Computed properties of ZnAg2SiS4 (Pmn21)

ZnAg2SiS4 was built from MgCu2SiS4 (Pmn21) by replacing Mg by Mn, then replacing Mn by Zn, then replacing Cu by Ag.

Our DFT code relaxed the cell in r2SCAN, with our DFT code's soft PAW datasets, plane waves to 500 eV, Gaussian smearing of 0.02 eV. That geometry also served for the hybrid HSE06 (VASP). A copy was also relaxed with PBEsol (our DFT code).

Computing times, on virtual CPUs of a shared AMD EPYC server
Method | k-points | One run
r2SCAN (our DFT code) | 4×4×4 | 1.8 min on 1 CPU
PBEsol (our DFT code) | 4×4×4 | 55 s on 1 CPU
r2SCAN+D3(BJ) (our DFT code) | 4×4×4 | 69 s on 1 CPU
MGGAC (VASP) | 4×4×4 | not given
B3LYP (our DFT code) | 2×2×2 | 66 s on 1 CPU
HSE06 (VASP) | 2×2×2 | not given
One run is the wall time to compute the 16-atom cell from scratch, at fixed geometry with those k-points, plus any analysis of its bands, orbitals and charges, which differs between methods.

The formation energy's elemental references include the S8 molecule.

The crystal is orthorhombic (Pmn21). Its primitive cell in POSCAR format:
ZnAg2SiS4
1.0
7.321 0 0
0 7.0453 0
0 0 6.4436
Zn Si S Ag
2 2 8 4
Direct
0 0.6385 0.5137
0.5 0.3615 0.0137
0 0.3362 0.0095
0.5 0.6638 0.5095
0 0.609 0.1492
0.5 0.391 0.6492
0 0.3477 0.6791
0.5 0.6523 0.1791
0.2388 0.1803 0.1038
0.2612 0.8197 0.6038
0.7612 0.1803 0.1038
0.7388 0.8197 0.6038
0.2394 0.8335 0.994
0.2606 0.1665 0.494
0.7606 0.8335 0.994
0.7394 0.1665 0.494

Band gap (eV): r2SCAN gives 1.85, HSE06 gives 2.58, PBEsol gives 1.33
Formation energy (eV/atom): r2SCAN gives −0.620, PBEsol gives −0.509
Volume per atom (Å³): r2SCAN gives 20.77, PBEsol gives 20.13
Mean static permittivity: r2SCAN gives 8.5, PBEsol gives 9.2
Bulk modulus (GPa): PBEsol gives 71
Harmonic-mean electron mass (m_e): r2SCAN gives 0.228, PBEsol gives 0.194

In r2SCAN the gap is direct; the valence edge is mainly S p and Ag d; the conduction edge is mainly Ag s and S s.

At 0 K, r2SCAN finds no imaginary vibration at the zone centre.